Hexagonal Gd2Fe12Si7 from first principles

The starting structure is that of Sc2Ru12P7 (P-6), with Sc replaced by Gd, P replaced by Si, and Ru replaced by Fe.

VASP relaxed the atoms and the lattice in PBE+U, with PBE PAW potentials (Si, Fe_pv, Gd), a 520 eV cutoff, Gaussian smearing of 0.1 eV, U = 6 eV on Gd f and 3×3×7 k-points along the computed cell's own vectors. The spins are collinear and spin–orbit coupling is left out, so no moment has an orbital part. An atom's moment is the part within a sphere round it, so the atoms' moments needn't add up to the cell's. In a test, such moments on V to Ni lay typically 0.2 to 0.4 μB from measured ordered moments. In a test, a search of spin orders like the one below ended with antiparallel spins for three in four known antiferromagnets, and with parallel ones for seven in eight ferromagnets.

Computing times, on virtual CPUs of a shared server
Method | k-points | Work | Runs | Total CPU time
PBE+U (VASP) | 3×3×7 | 1 cell of 21 atoms, relaxed | 6 | 12 h
A total includes any relaxation, mostly from another method's geometry, and further runs for band edges, spin states, other properties or references, whose cells and meshes can differ.

The PBE+U formation energy is against the pure elements, each relaxed by the same method, and has no fitted corrections. In a test on known compounds, such values lay typically 0.05 eV per atom from measured enthalpies, and over 0.18 in one case of ten. It doesn't show whether the crystal is stable against other compounds.

The crystal is hexagonal, P-6 (No. 174), with a = 9.180 Å, c = 3.741 Å. These and the sites are of the conventional cell, and the computed one has 21 atoms.

Element | Site | Position | Spin moment in PBE+U (μB)
Si | 3j | 0.4470, 0.0608, 0 | 0.04
Si | 1d | 1/3, 2/3, 1/2 | 0.03
Si | 3k | 0.2079, 0.2780, 1/2 | 0.06
Fe | 3j | 0.3712, 0.2751, 0 | −1.62
Fe | 3j | 0.2237, 0.4548, 0 | −1.26
Fe | 3k | 0.0545, 0.5393, 1/2 | 0.12
Fe | 3k | 0.2949, 0.0707, 1/2 | −1.36
Gd | 1a | 0, 0, 0 | 6.96
Gd | 1f | 2/3, 1/3, 1/2 | 6.98

Net spin moment of the 21-atom cell: PBE+U gives 3.15 μB
Formation energy: PBE+U gives −0.402 eV/atom
Volume: PBE+U gives 13.00 Å³ per atom

In PBE+U the state given has antiparallel spins that don't cancel, and no gap or one of under 0.1 eV. Its spins started with sizes of 3 μB on Fe and 7 μB on Gd. The crystal was first relaxed from a start with the spin of Gd opposed to those of the 3d metals, and two other patterns of signs were then tried at that geometry. The first state is the one given. The nearest other had antiparallel spins that don't cancel, with a net moment of 24.60 μB for this cell, and lay 14 meV per atom of Fe or Gd above it. An order that wasn't tried may lie lower. The relaxation kept the symmetry of the atoms and their starting spins. Any distortions of under 0.02 Å were then averaged out.